Relaxed structures: TaNbCN

In TaNbCN, every Nb atom was replaced by V, Zr, Hf or W. Each began in the structure of TaNbCN, and the atoms and the lattice relaxed within its symmetry.

TaZrCN (P3m1), relaxed in PBEsol:
{"group": "P3m1", "cell": {"a": 3.061, "c": 5.77}, "sites": [["C", "1a", 0, 0, 0.0141], ["N", "1a", 0, 0, 0.4881], ["Ta", "1b", "1/3", "2/3", 0.2472], ["Zr", "1b", "1/3", "2/3", 0.7506]]}

TaWCN (P3m1), relaxed in PBEsol:
{"group": "P3m1", "cell": {"a": 2.913, "c": 5.718}, "sites": [["C", "1a", 0, 0, 0.9888], ["N", "1a", 0, 0, 0.5098], ["Ta", "1b", "1/3", "2/3", 0.2492], ["W", "1b", "1/3", "2/3", 0.7522]]}

TaHfCN (P3m1), held on the lattice of TaNbCN, relaxed in PBEsol:
{"group": "P3m1", "cell": {"a": 2.978, "c": 5.7}, "sites": [["C", "1a", 0, 0, 0.0089], ["Hf", "1b", "1/3", "2/3", 0.7511], ["N", "1a", 0, 0, 0.4925], ["Ta", "1b", "1/3", "2/3", 0.2475]]}
